Crystal record: SnGe2S4Te2 (Cm)

This crystal was modelled from Hf3S4Te2 (C2/m; itself made from HfS2 by substitution) by replacing Hf by Ti, then replacing 33.3% of the Ti by Sn in an ordered pattern, then replacing Ti by Ge.

How was it computed?
We optimised the atoms and lattice with plane-wave r2SCAN+rVV10 in our DFT code, keeping the symmetry. For comparison we relaxed it with rVV10 (our DFT code).

Computing times, on virtual CPUs of a shared AMD EPYC server
Method | k-points | One run
r2SCAN+rVV10 (our DFT code) | 8×8×4 | 2.4 min on 1 CPU
r2SCAN+rVV10 (VASP) | 8×8×4 | not given
rVV10 (our DFT code) | 8×8×4 | 2 min on 1 CPU
r2SCAN (our DFT code) | 8×8×4 | 92 s on 1 CPU
MS-PBEl (VASP) | 8×8×4 | not given
HSE06 (our DFT code) | 8×8×4 | 90 s on 8 CPUs
One run is the wall time to compute the 9-atom cell from scratch, at fixed geometry with those k-points, plus any analysis of its bands, orbitals and charges, which differs between methods.

The formation energy's elemental references include the S8 molecule. The density of states is a broadened average over interpolated bands, and can be 20% or more from the value at the Fermi level itself.

Where are the atoms?
The crystal is monoclinic (Cm). Its primitive cell in POSCAR format:
SnGe2S4Te2
1.0
0 -3.6618 0
-6.6765 1.8309 0.0138
2.3426 0 -8.733
S Te Sn Ge
4 2 1 2
Direct
0.4549 0.9099 0.6932
0.1961 0.3923 0.6366
0.8109 0.6218 0.3952
0.5343 0.0686 0.3033
0.1607 0.3214 0.0075
0.8527 0.7055 0.9923
0.1656 0.3312 0.3467
0.8237 0.6473 0.6612
0.501 0.002 0.964

What does the calculation predict?
Property | Method and value
Formation energy (eV/atom) | r2SCAN+rVV10 gives −0.228, rVV10 gives −0.193
Volume per atom (Å³) | r2SCAN+rVV10 gives 23.71, rVV10 gives 24.82
Density of states at E_F (states/eV per atom) | r2SCAN+rVV10 gives 0.18, rVV10 gives 0.30

It has no band gap in r2SCAN+rVV10, and the states at the Fermi level are mainly Te p and S p. It has none in HSE06 either.